Relaxed structures: Ga5AlP5As

In Ga5AlP5As, one P atom in 15 (site 1 of 5) was replaced by N, Si or Sn. All runs used one cell of 36 atoms, in which the atoms and the lattice relaxed.

Ga5AlP5As (P3m1), relaxed in r2SCAN+D3(BJ)-ATM:
{"group": "P3m1", "cell": {"a": 3.857, "c": 19.089}, "sites": [["Al", "1c", "2/3", "1/3", 0.999], ["As", "1c", "2/3", "1/3", 0.4577], ["Ga", "1b", "1/3", "2/3", 0.1649], ["Ga", "1b", "1/3", "2/3", 0.5041], ["Ga", "1b", "1/3", "2/3", 0.8339], ["Ga", "1c", "2/3", "1/3", 0.3296], ["Ga", "1c", "2/3", "1/3", 0.6688], ["P", "1b", "1/3", "2/3", 0.2888], ["P", "1b", "1/3", "2/3", 0.6276], ["P", "1b", "1/3", "2/3", 0.9578], ["P", "1c", "2/3", "1/3", 0.1233], ["P", "1c", "2/3", "1/3", 0.7926]]}

N substituting for P (site 1 of 5) in Ga5AlP5As (P3m1), 1 in 15, relaxed in r2SCAN:
{"group": "P31m", "cell": {"a": 6.639, "c": 18.965}, "sites": [["Al", "3c", 0, 0.329, 0.0025], ["As", "3c", 0, 0.324, 0.453], ["Ga", "1a", 0, 0, 0.1805], ["Ga", "1a", 0, 0, 0.5069], ["Ga", "1a", 0, 0, 0.8329], ["Ga", "2b", "1/3", "2/3", 0.1662], ["Ga", "2b", "1/3", "2/3", 0.4976], ["Ga", "2b", "1/3", "2/3", 0.8361], ["Ga", "3c", 0, 0.2917, 0.3235], ["Ga", "3c", 0, 0.3371, 0.6677], ["N", "1a", 0, 0, 0.2877], ["P", "1a", 0, 0, 0.6295], ["P", "1a", 0, 0, 0.9575], ["P", "2b", "1/3", "2/3", 0.2894], ["P", "2b", "1/3", "2/3", 0.6233], ["P", "2b", "1/3", "2/3", 0.9613], ["P", "3c", 0, 0.3262, 0.1279], ["P", "3c", 0, 0.3357, 0.7926]]}

N substituting for P (site 1 of 5) in Ga5AlP5As (P3m1), 1 in 15, relaxed in PBEsol:
{"group": "P31m", "cell": {"a": 6.624, "c": 18.92}, "sites": [["Al", "3c", 0, 0.3286, 0.0025], ["As", "3c", 0, 0.3234, 0.4528], ["Ga", "1a", 0, 0, 0.1807], ["Ga", "1a", 0, 0, 0.5077], ["Ga", "1a", 0, 0, 0.8323], ["Ga", "2b", "1/3", "2/3", 0.1661], ["Ga", "2b", "1/3", "2/3", 0.4974], ["Ga", "2b", "1/3", "2/3", 0.8363], ["Ga", "3c", 0, 0.2913, 0.3232], ["Ga", "3c", 0, 0.3377, 0.6677], ["N", "1a", 0, 0, 0.2876], ["P", "1a", 0, 0, 0.6303], ["P", "1a", 0, 0, 0.9569], ["P", "2b", "1/3", "2/3", 0.2896], ["P", "2b", "1/3", "2/3", 0.6231], ["P", "2b", "1/3", "2/3", 0.9614], ["P", "3c", 0, 0.3258, 0.1281], ["P", "3c", 0, 0.3362, 0.7926]]}

N substituting for P (site 1 of 5) in Ga5AlP5As (P3m1), 1 in 15, relaxed in r2SCAN+D3(BJ)-ATM:
{"group": "P31m", "cell": {"a": 6.615, "c": 18.902}, "sites": [["Al", "3c", 0, 0.3289, 0.0025], ["As", "3c", 0, 0.324, 0.4529], ["Ga", "1a", 0, 0, 0.1806], ["Ga", "1a", 0, 0, 0.5071], ["Ga", "1a", 0, 0, 0.8328], ["Ga", "2b", "1/3", "2/3", 0.1662], ["Ga", "2b", "1/3", "2/3", 0.4976], ["Ga", "2b", "1/3", "2/3", 0.8362], ["Ga", "3c", 0, 0.2918, 0.3235], ["Ga", "3c", 0, 0.3372, 0.6677], ["N", "1a", 0, 0, 0.2877], ["P", "1a", 0, 0, 0.6297], ["P", "1a", 0, 0, 0.9573], ["P", "2b", "1/3", "2/3", 0.2895], ["P", "2b", "1/3", "2/3", 0.6232], ["P", "2b", "1/3", "2/3", 0.9613], ["P", "3c", 0, 0.326, 0.1279], ["P", "3c", 0, 0.3358, 0.7926]]}

Si substituting for P (site 1 of 5) in Ga5AlP5As (P3m1), 1 in 15, relaxed in r2SCAN:
{"group": "P31m", "cell": {"a": 6.701, "c": 19.254}, "sites": [["Al", "3c", 0, 0.3346, 0.9984], ["As", "3c", 0, 0.3364, 0.4576], ["Ga", "1a", 0, 0, 0.1645], ["Ga", "1a", 0, 0, 0.5042], ["Ga", "1a", 0, 0, 0.8348], ["Ga", "2b", "1/3", "2/3", 0.1643], ["Ga", "2b", "1/3", "2/3", 0.5066], ["Ga", "2b", "1/3", "2/3", 0.8338], ["Ga", "3c", 0, 0.3323, 0.6698], ["Ga", "3c", 0, 0.3345, 0.3299], ["P", "1a", 0, 0, 0.6273], ["P", "1a", 0, 0, 0.9578], ["P", "2b", "1/3", "2/3", 0.2884], ["P", "2b", "1/3", "2/3", 0.6289], ["P", "2b", "1/3", "2/3", 0.9567], ["P", "3c", 0, 0.3327, 0.7926], ["P", "3c", 0, 0.3343, 0.1217], ["Si", "1a", 0, 0, 0.2878]]}

Si substituting for P (site 1 of 5) in Ga5AlP5As (P3m1), 1 in 15, relaxed in PBEsol:
{"group": "P31m", "cell": {"a": 6.684, "c": 19.212}, "sites": [["Al", "3c", 0, 0.3348, 0.9985], ["As", "3c", 0, 0.3367, 0.4573], ["Ga", "1a", 0, 0, 0.1643], ["Ga", "1a", 0, 0, 0.5042], ["Ga", "1a", 0, 0, 0.8349], ["Ga", "2b", "1/3", "2/3", 0.1644], ["Ga", "2b", "1/3", "2/3", 0.507], ["Ga", "2b", "1/3", "2/3", 0.8337], ["Ga", "3c", 0, 0.3321, 0.6699], ["Ga", "3c", 0, 0.3348, 0.3295], ["P", "1a", 0, 0, 0.6272], ["P", "1a", 0, 0, 0.9578], ["P", "2b", "1/3", "2/3", 0.2884], ["P", "2b", "1/3", "2/3", 0.6292], ["P", "2b", "1/3", "2/3", 0.9565], ["P", "3c", 0, 0.3325, 0.7927], ["P", "3c", 0, 0.3343, 0.1219], ["Si", "1a", 0, 0, 0.2877]]}

Si substituting for P (site 1 of 5) in Ga5AlP5As (P3m1), 1 in 15, relaxed in r2SCAN+D3(BJ)-ATM:
{"group": "P31m", "cell": {"a": 6.677, "c": 19.19}, "sites": [["Al", "3c", 0, 0.3347, 0.9985], ["As", "3c", 0, 0.3365, 0.4576], ["Ga", "1a", 0, 0, 0.1645], ["Ga", "1a", 0, 0, 0.5042], ["Ga", "1a", 0, 0, 0.8348], ["Ga", "2b", "1/3", "2/3", 0.1644], ["Ga", "2b", "1/3", "2/3", 0.5067], ["Ga", "2b", "1/3", "2/3", 0.8338], ["Ga", "3c", 0, 0.3323, 0.6698], ["Ga", "3c", 0, 0.3346, 0.3299], ["P", "1a", 0, 0, 0.6272], ["P", "1a", 0, 0, 0.9578], ["P", "2b", "1/3", "2/3", 0.2884], ["P", "2b", "1/3", "2/3", 0.6289], ["P", "2b", "1/3", "2/3", 0.9566], ["P", "3c", 0, 0.3326, 0.7926], ["P", "3c", 0, 0.3343, 0.1217], ["Si", "1a", 0, 0, 0.2878]]}

Sn substituting for P (site 1 of 5) in Ga5AlP5As (P3m1), 1 in 15, relaxed in r2SCAN:
{"group": "P31m", "cell": {"a": 6.735, "c": 19.362}, "sites": [["Al", "3c", 0, 0.3366, 0.9964], ["As", "3c", 0, 0.3402, 0.4607], ["Ga", "1a", 0, 0, 0.1558], ["Ga", "1a", 0, 0, 0.5033], ["Ga", "1a", 0, 0, 0.8349], ["Ga", "2b", "1/3", "2/3", 0.1628], ["Ga", "2b", "1/3", "2/3", 0.5094], ["Ga", "2b", "1/3", "2/3", 0.8326], ["Ga", "3c", 0, 0.3309, 0.6702], ["Ga", "3c", 0, 0.3565, 0.3345], ["P", "1a", 0, 0, 0.6268], ["P", "1a", 0, 0, 0.9576], ["P", "2b", "1/3", "2/3", 0.288], ["P", "2b", "1/3", "2/3", 0.6309], ["P", "2b", "1/3", "2/3", 0.9549], ["P", "3c", 0, 0.3317, 0.7926], ["P", "3c", 0, 0.3378, 0.1192], ["Sn", "1a", 0, 0, 0.2875]]}

Sn substituting for P (site 1 of 5) in Ga5AlP5As (P3m1), 1 in 15, relaxed in PBEsol:
{"group": "P31m", "cell": {"a": 6.718, "c": 19.316}, "sites": [["Al", "3c", 0, 0.3369, 0.9964], ["As", "3c", 0, 0.3406, 0.4605], ["Ga", "1a", 0, 0, 0.1556], ["Ga", "1a", 0, 0, 0.5031], ["Ga", "1a", 0, 0, 0.8352], ["Ga", "2b", "1/3", "2/3", 0.1629], ["Ga", "2b", "1/3", "2/3", 0.5099], ["Ga", "2b", "1/3", "2/3", 0.8324], ["Ga", "3c", 0, 0.3304, 0.6703], ["Ga", "3c", 0, 0.357, 0.3343], ["P", "1a", 0, 0, 0.6266], ["P", "1a", 0, 0, 0.9578], ["P", "2b", "1/3", "2/3", 0.2877], ["P", "2b", "1/3", "2/3", 0.6313], ["P", "2b", "1/3", "2/3", 0.9546], ["P", "3c", 0, 0.3314, 0.7927], ["P", "3c", 0, 0.338, 0.1194], ["Sn", "1a", 0, 0, 0.2874]]}

Sn substituting for P (site 1 of 5) in Ga5AlP5As (P3m1), 1 in 15, relaxed in r2SCAN+D3(BJ)-ATM:
{"group": "P31m", "cell": {"a": 6.71, "c": 19.296}, "sites": [["Al", "3c", 0, 0.3367, 0.9964], ["As", "3c", 0, 0.3402, 0.4607], ["Ga", "1a", 0, 0, 0.1557], ["Ga", "1a", 0, 0, 0.5033], ["Ga", "1a", 0, 0, 0.8349], ["Ga", "2b", "1/3", "2/3", 0.1629], ["Ga", "2b", "1/3", "2/3", 0.5095], ["Ga", "2b", "1/3", "2/3", 0.8326], ["Ga", "3c", 0, 0.3308, 0.6702], ["Ga", "3c", 0, 0.3566, 0.3345], ["P", "1a", 0, 0, 0.6267], ["P", "1a", 0, 0, 0.9576], ["P", "2b", "1/3", "2/3", 0.2879], ["P", "2b", "1/3", "2/3", 0.6309], ["P", "2b", "1/3", "2/3", 0.9548], ["P", "3c", 0, 0.3316, 0.7926], ["P", "3c", 0, 0.338, 0.1193], ["Sn", "1a", 0, 0, 0.2874]]}
